Computed properties of ZrCoNiSi2 (I-4m2)

This crystal was built from HfCoNiSi2 (I-4m2; itself made from Co2HfSi2 by substitution) by replacing Hf by Zr.

Method
Structure relaxed by PBEsol in the program VASP. Relaxed separately: the machine-learned potential PET-OMat-S.

Computing times, on virtual CPUs of a shared server
Method | k-points | One run
PBEsol (VASP) | 10×10×10 | 5.5 min on 1 CPU
PET-OMat-S | n/a | under 1 s on 1 CPU
One run is the wall time to compute the 5-atom cell from scratch, at fixed geometry with those k-points, plus any analysis of its bands, orbitals and charges, which differs between methods.

The density of states is a broadened average over interpolated bands, and can be 20% or more from the value at the Fermi level itself. Bulk ZrCoNiSi2 was computed with parallel spins. At its relaxed geometry under PBEsol, the lower of two antiparallel starts ends within 15 meV per magnetic atom, so the true order is left open.

Properties
Property | PBEsol | PET-OMat-S
Formation energy (eV/atom) | −0.874 | −0.791
Spin moment per atom (μB) | 0.11 | n/a
Volume per atom (Å³) | 13.30 | 13.65
Bulk modulus (GPa) | n/a | 167
Density of states at E_F (states/eV per atom) | 0.71 | n/a

It has no band gap in PBEsol, and the states at the Fermi level are mainly Co d and Ni d. In Quantum ESPRESSO, PBEsol gives a spin moment per atom of 0.04 μB.

Stability
At 0 K, PET-OMat-S finds no imaginary vibration in a supercell of 40 atoms.

Structure
The crystal is tetragonal (I-4m2). Its primitive cell in POSCAR format:
ZrCoNiSi2
1.0
1.2484 -2.3052 -2.6216
1.2484 -2.3052 2.6216
-4.2532 -2.3035 -2.6216
Si Co Ni Zr
2 1 1 1
Direct
0.3798 0.6202 0.2403
0.6202 0.3798 0.7597
0.25 0.25 0.5
0.75 0.75 0.5
0 0 0